Cubic ScHfRhCo from first principles

The starting structure is a calculated one from the Alexandria database (agm001389211).

r2SCAN: meta-GGA DFT (our DFT code), gave the structure
PBEsol: plane-wave DFT (our DFT code), relaxed for itself
MACE-MPA-0: machine-learned potential, relaxed for itself
OFR2: meta-GGA DFT (VASP), at the r2SCAN geometry

Computing times, on virtual CPUs of a shared AMD EPYC server
Method | k-points | One run
r2SCAN (our DFT code) | 10×10×10 | 56 s on 1 CPU
r2SCAN (VASP) | 10×10×10 | not given
PBEsol (our DFT code) | 10×10×10 | 33 s on 1 CPU
r2SCAN+SOC (VASP) | 10×10×10 | not given
OFR2 (VASP) | 10×10×10 | not given
r2SCAN (our DFT code, second run) | 10×10×10 | 36 s on 1 CPU
HSE06 (our DFT code) | 10×10×10 | 45 s on 12 CPUs
HISS (our DFT code) | 10×10×10 | 2.2 min on 12 CPUs
MACE-MPA-0 | n/a | under 1 s on 1 CPU
PBEsol+DMFT (w2dynamics) | 8×8×8 | not given
One run is the wall time to compute the 4-atom cell from scratch, at fixed geometry with those k-points, plus any analysis of its bands, orbitals and charges, which differs between methods. DMFT's k-points and times are for primitive cells, which can have fewer atoms, and one run covers its bands and all the iterations of its loop.

r2SCAN tends to overstate a metal's moments. OFR2 is an orbital-free form of r2SCAN, made for metals, which takes the density's Laplacian in place of the kinetic energy density. The density of states is a broadened average over interpolated bands, and can be 20% or more from the value at the Fermi level itself. The spins were started parallel, and another order may lie lower.

Formation energy (eV/atom): r2SCAN gives −0.696, PBEsol gives −0.638, MACE-MPA-0 gives −0.661
Spin moment per atom (μB): r2SCAN gives 0.26, PBEsol gives 0.13, OFR2 gives 0.25
Volume per atom (Å³): r2SCAN gives 16.45, PBEsol gives 15.78, MACE-MPA-0 gives 16.36
Bulk modulus (GPa): PBEsol gives 158, MACE-MPA-0 gives 147
Density of states at E_F (states/eV per atom): r2SCAN gives 0.35, PBEsol gives 0.75, OFR2 gives 0.46
Shear modulus (GPa): PBEsol gives 45, MACE-MPA-0 gives 50
Debye temperature from elasticity (K): PBEsol gives 283, MACE-MPA-0 gives 298

It has no band gap in r2SCAN. It has none in HSE06 or HISS either. Local-orbital PBEsol in the program CP2K has no result, as it failed a test of convergence. Dynamical mean-field theory (PBEsol+DMFT in w2dynamics; U = 7.3 eV and J = 0.88 eV on Co d; U = 4.5 eV and J = 0.67 eV on Rh d) describes the paramagnet at 600 K. Such results depend on U and J. The paramagnet is a Fermi liquid. It has a mass enhancement of 1.5 and no large unscreened d moment.

At 0 K, PBEsol finds no imaginary vibration at the zone centre.

The crystal is cubic (F-43m). Its primitive cell in fractional coordinates:
a, b, c = 4.531, 4.531, 4.531 Å; α, β, γ = 60°, 60°, 60°
Sc 0 0 0
Co 0.75 0.75 0.75
Rh 0.25 0.25 0.25
Hf 0.5 0.5 0.5